Relaxed structures: Cr2AgS4

Films of Cr2AgS4 with (001) faces were cut to different thicknesses. Each has the bulk's composition, and bare surfaces. Indices refer to the conventional cell of the ordered crystal (C2/m). The in-plane lattice was held at the bulk's, and all atoms relaxed.

Cr2AgS4 (C2/m), spin-polarized, relaxed in PBEsol:
{"group": "C2/m", "cell": {"a": 13.461, "b": 3.424, "c": 5.824, "beta": 115.17}, "sites": [["Ag", "2a", 0, 0, 0], ["Cr", "4i", 0.2421, 0.5, 0.7236], ["S", "4i", 0.1351, 0, 0.4703], ["S", "4i", 0.1507, 0.5, 0.9887]]}

The (001) surface of Cr2AgS4 (C2/m), 5.3 Å film, spin-polarized, relaxed in PBEsol:
7
Lattice="3.4239 0 0 -1.712 6.7306 0 0 0 17.958" pbc="T T F"
S 1.712 2.926 6.941
S 0 6.339 7.993
Cr 1.712 1.709 8.59
Ag 1.712 4.253 8.979
Cr 0 0.067 9.368
S 0 2.168 9.965
S 1.712 5.58 11.017

The (001) surface of Cr2AgS4 (C2/m), 10.5 Å film, spin-polarized, relaxed in PBEsol:
14
Lattice="3.4239 0 0 -1.712 6.7306 0 0 0 23.2292" pbc="T T F"
S 1.712 2.928 6.807
Ag 1.712 4.76 8.388
Cr 1.712 2.006 8.647
S 0 6.581 8.785
S 0 2.728 9.81
Cr 0 0.485 10.36
S 1.712 5.097 11.346
S 1.712 0.932 11.883
Cr 0 5.544 12.869
S 0 3.301 13.419
S 1.712 6.179 14.444
Cr 1.712 4.023 14.582
Ag 1.712 1.269 14.841
S 1.712 3.101 16.422

The (001) surface of Cr2AgS4 (C2/m), 15.8 Å film, spin-polarized, relaxed in PBEsol:
21
Lattice="3.4239 0 0 -1.712 6.7306 0 0 0 28.5004" pbc="T T F"
S 1.712 3.071 6.468
Ag 1.712 4.88 8.06
Cr 1.712 2.099 8.299
S 0 6.652 8.668
S 0 2.788 9.517
Cr 0 0.512 10.382
S 1.712 5.131 11.351
S 1.712 1.137 11.785
Cr 0 5.735 12.829
S 0 3.799 14.124
Ag 1.712 1.776 14.25
S 1.712 6.483 14.376
Cr 1.712 4.548 15.672
S 1.712 2.415 16.715
S 0 5.151 17.15
Cr 0 3.04 18.118
S 0 0.763 18.983
S 1.712 3.63 19.832
Cr 1.712 1.452 20.201
Ag 0 5.403 20.44
S 1.712 0.481 22.033
